Relaxed structures: CrPt3

The amount of Pd in CrPt3 was varied, by putting it in place of one Cr atom in cells of 32 and 16 atoms. In each cell the atoms and the lattice relaxed.

Pd substituting for Cr in CrPt3 (Pm-3m), 12.5% Pd, spin-polarized, relaxed in r2SCAN:
{"group": "Pm-3m", "cell": {"a": 7.798}, "sites": [["Cr", "1b", 0.5, 0.5, 0.5], ["Cr", "3c", 0, 0.5, 0.5], ["Cr", "3d", 0, 0, 0.5], ["Pd", "1a", 0, 0, 0], ["Pt", "12i", 0, 0.2527, 0.2527], ["Pt", "12j", 0.2509, 0.2509, 0.5]]}

Pd substituting for Cr in CrPt3 (Pm-3m), 12.5% Pd, spin-polarized, relaxed in PBEsol:
{"group": "Pm-3m", "cell": {"a": 7.731}, "sites": [["Cr", "1b", 0.5, 0.5, 0.5], ["Cr", "3c", 0, 0.5, 0.5], ["Cr", "3d", 0, 0, 0.5], ["Pd", "1a", 0, 0, 0], ["Pt", "12i", 0, 0.2533, 0.2533], ["Pt", "12j", 0.2507, 0.2507, 0.5]]}

Pd substituting for Cr in CrPt3 (Pm-3m), 12.5% Pd, spin-polarized, relaxed in r2SCAN+rVV10:
{"group": "Pm-3m", "cell": {"a": 7.768}, "sites": [["Cr", "1b", 0.5, 0.5, 0.5], ["Cr", "3c", 0, 0.5, 0.5], ["Cr", "3d", 0, 0, 0.5], ["Pd", "1a", 0, 0, 0], ["Pt", "12i", 0, 0.2527, 0.2527], ["Pt", "12j", 0.2508, 0.2508, 0.5]]}

Pd substituting for Cr in CrPt3 (Pm-3m), 12.5% Pd, spin-polarized, relaxed in HSE06:
{"group": "Pm-3m", "cell": {"a": 7.81}, "sites": [["Cr", "1b", 0.5, 0.5, 0.5], ["Cr", "3c", 0, 0.5, 0.5], ["Cr", "3d", 0, 0, 0.5], ["Pd", "1a", 0, 0, 0], ["Pt", "12i", 0, 0.2521, 0.2521], ["Pt", "12j", 0.2519, 0.2519, 0.5]]}

Pd substituting for Cr in CrPt3 (Pm-3m), 25% Pd, spin-polarized, relaxed in r2SCAN:
{"group": "Im-3m", "cell": {"a": 7.814}, "sites": [["Cr", "6b", 0, 0, 0.5], ["Pd", "2a", 0, 0, 0], ["Pt", "24h", 0, 0.2516, 0.2516]]}

Pd substituting for Cr in CrPt3 (Pm-3m), 25% Pd, spin-polarized, relaxed in PBEsol:
{"group": "Im-3m", "cell": {"a": 7.738}, "sites": [["Cr", "6b", 0, 0, 0.5], ["Pd", "2a", 0, 0, 0], ["Pt", "24h", 0, 0.2527, 0.2527]]}

Pd substituting for Cr in CrPt3 (Pm-3m), 25% Pd, spin-polarized, relaxed in r2SCAN+rVV10:
{"group": "Im-3m", "cell": {"a": 7.782}, "sites": [["Cr", "6b", 0, 0, 0.5], ["Pd", "2a", 0, 0, 0], ["Pt", "24h", 0, 0.2517, 0.2517]]}

Pd substituting for Cr in CrPt3 (Pm-3m), 25% Pd, spin-polarized, relaxed in HSE06 (doubtful):
{"group": "Im-3m", "cell": {"a": 7.825}, "sites": [["Cr", "6b", 0, 0, 0.5], ["Pd", "2a", 0, 0, 0], ["Pt", "24h", 0, 0.2513, 0.2513]]}
